Relaxed structures: Pb7S2Se5

One point defect at a time was put into Pb7S2Se5: Se vacancy (site 1 of 3); Pb vacancy (site 1 of 4). The perfect cell has 42 atoms. Its lattice was held, and the atoms relaxed.

Pb7S2Se5 (C2/m), relaxed in r2SCAN+rVV10:
{"group": "C2/m", "cell": {"a": 7.448, "b": 4.302, "c": 24.702, "beta": 95.78}, "sites": [["Pb", "2d", 0, 0.5, 0.5], ["Pb", "4i", 0.0729, 0, 0.2187], ["Pb", "4i", 0.1424, 0.5, 0.9271], ["Pb", "4i", 0.2118, 0, 0.6354], ["S", "4i", 0.1441, 0, 0.4322], ["Se", "2a", 0, 0, 0], ["Se", "4i", 0.0695, 0.5, 0.7085], ["Se", "4i", 0.2153, 0.5, 0.1457]]}

A neutral Se vacancy (site 1 of 3) in Pb7S2Se5 (C2/m), 42-atom cell, relaxed in r2SCAN:
41
Lattice="-6.4909 -3.7475 0.001 6.4897 -3.7455 -0.0005 2.1606 1.2474 24.7285" pbc="T T T"
Pb -2.162 -1.249 1.731
Pb 0 -4.995 1.769
Pb 2.164 -1.248 1.769
Se -4.324 -2.496 3.548
Se -0.005 -2.496 3.55
Se 4.326 -2.502 3.549
Pb -2.163 -3.748 5.388
Pb 2.162 -3.745 5.388
Pb 0.003 0.002 5.387
Se -0.002 -4.995 7.185
Se -2.165 -1.25 7.181
Se 2.163 -1.25 7.185
Pb -4.329 -2.5 9.023
Pb -0.001 -2.493 9.022
Pb 4.33 -2.5 9.022
S -2.165 -3.754 10.696
S 2.156 -3.743 10.696
S 0.005 0.003 10.683
Pb -0.002 -4.994 12.402
Pb -2.169 -1.252 12.406
Pb 2.163 -1.25 12.401
S -4.31 -2.488 14.08
S -0.006 -2.511 14.08
S 4.312 -2.495 14.079
Pb -2.168 -3.747 15.764
Pb 2.161 -3.749 15.763
Pb -0.007 -0.004 15.816
Se -0.002 -4.975 17.596
Se -2.183 -1.26 17.598
Se 2.18 -1.26 17.595
Pb -4.435 -2.561 19.416
Pb 4.421 -2.553 19.406
Pb -0.002 -2.387 19.407
Se 2.161 -3.751 21.113
Se -2.169 -3.746 21.113
Pb -0.004 -5.044 22.854
Pb -2.124 -1.226 22.853
Pb 2.12 -1.227 22.853
Se -4.299 -2.482 24.635
Se -0.004 -2.536 24.642
Se 4.292 -2.482 24.641

A neutral Se vacancy (site 1 of 3) in Pb7S2Se5 (C2/m), 42-atom cell, relaxed in PBEsol:
41
Lattice="-6.4036 -3.6971 0.0003 6.4087 -3.7061 -0.0001 2.1338 1.2319 24.4277" pbc="T T T"
Pb 0.005 -4.936 1.748
Pb -2.131 -1.23 1.695
Pb 2.136 -1.234 1.747
Se -4.267 -2.464 3.508
Se -0.004 -2.466 3.511
Se 4.271 -2.476 3.511
Pb -2.132 -3.703 5.32
Pb 2.136 -3.701 5.32
Pb 0.005 0.003 5.319
Se 0.002 -4.934 7.106
Se -2.138 -1.234 7.102
Se 2.137 -1.237 7.106
Pb -4.268 -2.464 8.914
Pb 0 -2.466 8.914
Pb 4.273 -2.473 8.914
S -2.133 -3.707 10.573
S 2.132 -3.7 10.573
S 0.005 0.003 10.569
Pb 0.003 -4.936 12.245
Pb -2.136 -1.233 12.245
Pb 2.135 -1.235 12.244
S -4.262 -2.461 13.916
S -0.001 -2.468 13.914
S 4.271 -2.473 13.914
Pb -2.134 -3.699 15.558
Pb 2.138 -3.705 15.558
Pb -0.004 -0.002 15.606
Se 0.005 -4.896 17.387
Se -2.169 -1.252 17.395
Se 2.171 -1.254 17.387
Pb -4.355 -2.514 19.173
Pb 4.351 -2.515 19.168
Pb 0.003 -2.378 19.168
Se -2.137 -3.695 20.861
Se 2.14 -3.709 20.861
Pb 0.001 -5.006 22.568
Pb -2.067 -1.194 22.564
Pb 2.074 -1.202 22.568
Se -0.001 -2.511 24.34
Se 4.233 -2.452 24.34
Se -4.233 -2.444 24.33

A neutral Se vacancy (site 1 of 3) in Pb7S2Se5 (C2/m), 42-atom cell, relaxed in r2SCAN+rVV10:
41
Lattice="-6.4502 -3.724 -0.0009 6.4518 -3.7268 0.0004 2.1525 1.2428 24.5768" pbc="T T T"
Pb -2.148 -1.24 1.71
Pb 0.002 -4.967 1.753
Pb 2.151 -1.241 1.753
Se -4.295 -2.48 3.525
Se -0.005 -2.48 3.528
Se 4.301 -2.491 3.528
Pb -2.148 -3.726 5.351
Pb 2.151 -3.724 5.351
Pb 0.004 0.002 5.351
Se 0.001 -4.966 7.144
Se -2.15 -1.241 7.139
Se 2.152 -1.243 7.144
Pb -4.3 -2.482 8.967
Pb 0.001 -2.48 8.967
Pb 4.305 -2.486 8.967
S -2.148 -3.73 10.634
S 2.147 -3.722 10.635
S 0.007 0.004 10.625
Pb 0.003 -4.966 12.324
Pb -2.151 -1.242 12.325
Pb 2.153 -1.242 12.324
S -4.283 -2.473 13.998
S -0.001 -2.492 13.998
S 4.293 -2.482 13.998
Pb -2.149 -3.723 15.665
Pb 2.153 -3.726 15.665
Pb -0.002 -0.001 15.713
Se 0.004 -4.939 17.492
Se -2.17 -1.253 17.495
Se 2.176 -1.254 17.493
Pb -4.41 -2.546 19.301
Pb 4.406 -2.542 19.294
Pb 0.003 -2.364 19.294
Se -2.15 -3.721 20.986
Se 2.155 -3.729 20.986
Pb 0.003 -5.029 22.699
Pb -2.09 -1.207 22.698
Pb 2.098 -1.21 22.7
Se -4.26 -2.46 24.477
Se 0.002 -2.525 24.486
Se 4.266 -2.463 24.486

A neutral Pb vacancy (site 1 of 4) in Pb7S2Se5 (C2/m), 42-atom cell, relaxed in r2SCAN:
41
Lattice="-6.4909 -3.7475 0.001 6.4897 -3.7455 -0.0005 2.1606 1.2474 24.7285" pbc="T T T"
Se -2.104 -3.792 0.009
Se 2.154 -3.671 0.008
Se -0.071 -0.041 0.021
Pb -0.01 -4.997 1.676
Pb -2.17 -1.253 1.673
Pb 2.158 -1.256 1.676
Se -0.01 -2.497 3.577
Se 4.322 -2.505 3.577
Se -4.334 -2.502 3.677
Pb 2.154 -3.764 5.341
Pb -2.183 -3.746 5.342
Pb 0 0 5.34
Se 0 -5.002 7.21
Se -2.173 -1.255 7.208
Se 2.158 -1.245 7.209
Pb -4.332 -2.501 8.986
Pb -0.009 -2.505 8.998
Pb 4.316 -2.501 8.997
S -2.166 -3.753 10.685
S 2.156 -3.745 10.684
S 0.003 0.002 10.684
Pb 0.002 -4.993 12.384
Pb -2.166 -1.251 12.392
Pb 2.166 -1.247 12.383
S -4.316 -2.492 14.034
S -0.012 -2.488 14.034
S 4.329 -2.512 14.033
Pb -2.156 -3.726 15.783
Pb 2.185 -3.749 15.783
Pb -0.006 -0.004 15.782
Se -2.16 -1.247 17.451
Se 0.006 -4.996 17.551
Se 2.166 -1.242 17.55
Pb 0.009 -2.497 19.449
Pb 4.332 -2.489 19.448
Pb -4.323 -2.496 19.453
Se -2.157 -3.824 21.123
Se 2.1 -3.701 21.123
Se 0.07 0.041 21.111
Pb -0.005 -4.99 22.924
Pb 2.165 -1.255 22.924

A neutral Pb vacancy (site 1 of 4) in Pb7S2Se5 (C2/m), 42-atom cell, relaxed in PBEsol:
41
Lattice="-6.4036 -3.6971 0.0003 6.4087 -3.7061 -0.0001 2.1338 1.2319 24.4277" pbc="T T T"
Se -0.055 -0.032 0.007
Pb -0.001 -4.937 1.662
Pb -2.145 -1.239 1.655
Pb 2.133 -1.238 1.661
Se -0.006 -2.466 3.528
Se 4.27 -2.478 3.528
Se -4.276 -2.469 3.603
Pb -2.148 -3.701 5.277
Pb 2.13 -3.716 5.276
Pb 0 0 5.276
Se 0 -4.938 7.117
Se -2.138 -1.235 7.118
Se 2.132 -1.237 7.117
Pb -4.271 -2.466 8.882
Pb -0.007 -2.474 8.893
Pb 4.263 -2.475 8.893
S -2.138 -3.696 10.558
S 2.139 -3.709 10.558
S 0.001 0.001 10.558
Pb 0.008 -4.933 12.235
Pb -2.138 -1.234 12.241
Pb 2.141 -1.233 12.235
S -4.264 -2.462 13.869
S 0.001 -2.463 13.87
S 4.276 -2.474 13.869
Pb -2.123 -3.684 15.586
Pb 2.156 -3.703 15.586
Pb -0.002 -0.001 15.586
Se 0.012 -4.936 17.338
Se -2.129 -1.229 17.265
Se 2.14 -1.228 17.338
Pb -4.257 -2.458 19.211
Pb 0.007 -2.465 19.204
Pb 4.278 -2.468 19.204
Se -2.123 -3.76 20.876
Se 2.091 -3.665 20.876
Se 0.056 0.032 20.865
Pb 0.002 -4.932 22.645
Pb 2.139 -1.239 22.645
Se 0.047 -2.505 24.422
Se 4.263 -2.412 24.422

A neutral Pb vacancy (site 1 of 4) in Pb7S2Se5 (C2/m), 42-atom cell, relaxed in r2SCAN+rVV10:
41
Lattice="-6.4502 -3.724 -0.0009 6.4518 -3.7268 0.0004 2.1525 1.2428 24.5768" pbc="T T T"
Se -0.048 -0.028 0.001
Pb -0.007 -4.966 1.658
Pb -2.155 -1.244 1.652
Pb 2.147 -1.25 1.658
Se -0.007 -2.482 3.548
Se 4.299 -2.491 3.548
Se -4.307 -2.486 3.627
Pb -2.165 -3.723 5.301
Pb 2.145 -3.74 5.301
Pb 0.002 0.001 5.301
Se 0.001 -4.971 7.158
Se -2.156 -1.245 7.158
Se 2.147 -1.24 7.158
Pb -4.301 -2.483 8.93
Pb -0.006 -2.489 8.94
Pb 4.293 -2.487 8.941
S -2.151 -3.726 10.619
S 2.149 -3.727 10.62
S 0.004 0.002 10.62
Pb 0.006 -4.964 12.31
Pb -2.151 -1.242 12.316
Pb 2.156 -1.239 12.311
S -4.289 -2.476 13.953
S -0.004 -2.475 13.955
S 4.307 -2.493 13.955
Pb -2.139 -3.706 15.691
Pb 2.173 -3.726 15.691
Pb -0.002 -0.001 15.691
Se 0.011 -4.966 17.448
Se -2.142 -1.237 17.368
Se 2.156 -1.234 17.448
Pb -4.292 -2.478 19.341
Pb 0.013 -2.482 19.336
Pb 4.309 -2.474 19.336
Se -2.138 -3.775 21.011
Se 2.113 -3.691 21.011
Se 0.053 0.03 21
Pb 0.002 -4.96 22.783
Pb 2.157 -1.245 22.783
Se 0.043 -2.515 24.565
Se 4.296 -2.432 24.565
